Relaxed structures: HgSe

In HgSe, one Hg atom in 16 was replaced by Li or Ag. All runs used one cell of 32 atoms, in which the atoms and the lattice relaxed.

HgSe (P42/mnm), relaxed in r2SCAN+D3(BJ)-ATM:
{"group": "P4_2/mnm", "cell": {"a": 7.505, "c": 4.366}, "sites": [["Hg", "4g", 0.1838, 0.8162, 0], ["Se", "4f", 0.1792, 0.1792, 0]]}

Li substituting for Hg in HgSe (P42/mnm), 1 in 16, relaxed in r2SCAN:
{"group": "Imm2", "cell": {"a": 10.617, "b": 17.472, "c": 10.547}, "sites": [["Hg", "2a", 0, 0, 0.8266], ["Hg", "2b", 0, 0.5, 0.1822], ["Hg", "2b", 0, 0.5, 0.816], ["Hg", "4d", 0, 0.2467, 0.1904], ["Hg", "4d", 0, 0.2472, 0.8177], ["Hg", "8e", 0.1799, 0.1259, 0.4907], ["Hg", "8e", 0.1856, 0.377, 0.4994], ["Li", "2a", 0, 0, 0.1764], ["Se", "4c", 0.1778, 0, 0.011], ["Se", "4c", 0.1808, 0.5, 0.9998], ["Se", "4d", 0, 0.1185, 0.3143], ["Se", "4d", 0, 0.1228, 0.6801], ["Se", "4d", 0, 0.3737, 0.6803], ["Se", "4d", 0, 0.3749, 0.3204], ["Se", "8e", 0.18, 0.2502, 0.0026]]}

Li substituting for Hg in HgSe (P42/mnm), 1 in 16, relaxed in PBEsol:
{"group": "Imm2", "cell": {"a": 10.548, "b": 17.296, "c": 10.504}, "sites": [["Hg", "2a", 0, 0, 0.175], ["Hg", "2b", 0, 0.5, 0.1852], ["Hg", "2b", 0, 0.5, 0.8172], ["Hg", "4d", 0, 0.2468, 0.8106], ["Hg", "4d", 0, 0.2479, 0.1832], ["Hg", "8e", 0.1806, 0.1258, 0.5075], ["Hg", "8e", 0.1861, 0.377, 0.5007], ["Li", "2a", 0, 0, 0.821], ["Se", "4c", 0.1754, 0, 0.9897], ["Se", "4c", 0.1787, 0.5, 0.0005], ["Se", "4d", 0, 0.1191, 0.683], ["Se", "4d", 0, 0.123, 0.3216], ["Se", "4d", 0, 0.3739, 0.3224], ["Se", "4d", 0, 0.3748, 0.6777], ["Se", "8e", 0.178, 0.2503, 0.9979]]}

Li substituting for Hg in HgSe (P42/mnm), 1 in 16, relaxed in r2SCAN+D3(BJ)-ATM:
{"group": "Imm2", "cell": {"a": 10.554, "b": 17.461, "c": 10.458}, "sites": [["Hg", "2a", 0, 0, 0.8275], ["Hg", "2b", 0, 0.5, 0.1827], ["Hg", "2b", 0, 0.5, 0.8157], ["Hg", "4d", 0, 0.2467, 0.8173], ["Hg", "4d", 0, 0.2468, 0.1912], ["Hg", "8e", 0.18, 0.1258, 0.4897], ["Hg", "8e", 0.1862, 0.3768, 0.4998], ["Li", "2a", 0, 0, 0.1756], ["Se", "4c", 0.1785, 0, 0.0124], ["Se", "4c", 0.1815, 0.5, 0], ["Se", "4d", 0, 0.1179, 0.3121], ["Se", "4d", 0, 0.1225, 0.6802], ["Se", "4d", 0, 0.3735, 0.6812], ["Se", "4d", 0, 0.375, 0.3202], ["Se", "8e", 0.1807, 0.2504, 0.0028]]}

Ag substituting for Hg in HgSe (P42/mnm), 1 in 16, spin-polarized, relaxed in r2SCAN:
{"group": "Imm2", "cell": {"a": 10.664, "b": 17.508, "c": 10.585}, "sites": [["Ag", "2a", 0, 0, 0.8167], ["Hg", "2a", 0, 0, 0.1795], ["Hg", "2b", 0, 0.5, 0.1839], ["Hg", "2b", 0, 0.5, 0.8191], ["Hg", "4d", 0, 0.2483, 0.8137], ["Hg", "4d", 0, 0.2497, 0.1831], ["Hg", "8e", 0.1819, 0.1259, 0.504], ["Hg", "8e", 0.1845, 0.3768, 0.5015], ["Se", "4c", 0.1772, 0, 0.9937], ["Se", "4c", 0.1807, 0.5, 0.0004], ["Se", "4d", 0, 0.1225, 0.6809], ["Se", "4d", 0, 0.1243, 0.3199], ["Se", "4d", 0, 0.3746, 0.321], ["Se", "4d", 0, 0.3752, 0.6796], ["Se", "8e", 0.1795, 0.2496, 0.9985]]}

Ag substituting for Hg in HgSe (P42/mnm), 1 in 16, spin-polarized, relaxed in PBEsol:
{"group": "Imm2", "cell": {"a": 10.602, "b": 17.282, "c": 10.532}, "sites": [["Ag", "2a", 0, 0, 0.1839], ["Hg", "2a", 0, 0, 0.8196], ["Hg", "2b", 0, 0.5, 0.1815], ["Hg", "2b", 0, 0.5, 0.8164], ["Hg", "4d", 0, 0.2484, 0.1862], ["Hg", "4d", 0, 0.2499, 0.8167], ["Hg", "8e", 0.182, 0.1259, 0.496], ["Hg", "8e", 0.1849, 0.3771, 0.4989], ["Se", "4c", 0.1739, 0, 0.0073], ["Se", "4c", 0.1787, 0.5, 0.9996], ["Se", "4d", 0, 0.1219, 0.3202], ["Se", "4d", 0, 0.1245, 0.6777], ["Se", "4d", 0, 0.3748, 0.6768], ["Se", "4d", 0, 0.3752, 0.3226], ["Se", "8e", 0.1775, 0.2495, 0.0012]]}

Ag substituting for Hg in HgSe (P42/mnm), 1 in 16, spin-polarized, relaxed in r2SCAN+D3(BJ)-ATM:
{"group": "Imm2", "cell": {"a": 10.591, "b": 17.581, "c": 10.447}, "sites": [["Ag", "2a", 0, 0, 0.8128], ["Hg", "2a", 0, 0, 0.1787], ["Hg", "2b", 0, 0.5, 0.1856], ["Hg", "2b", 0, 0.5, 0.8208], ["Hg", "4d", 0, 0.2494, 0.1839], ["Hg", "4d", 0, 0.2495, 0.812], ["Hg", "8e", 0.1831, 0.1262, 0.5046], ["Hg", "8e", 0.1855, 0.3769, 0.5014], ["Se", "4c", 0.1782, 0, 0.9916], ["Se", "4c", 0.1827, 0.5, 0.0018], ["Se", "4d", 0, 0.1234, 0.6829], ["Se", "4d", 0, 0.1239, 0.319], ["Se", "4d", 0, 0.3743, 0.3199], ["Se", "4d", 0, 0.3762, 0.6808], ["Se", "8e", 0.1807, 0.2494, 0.9985]]}
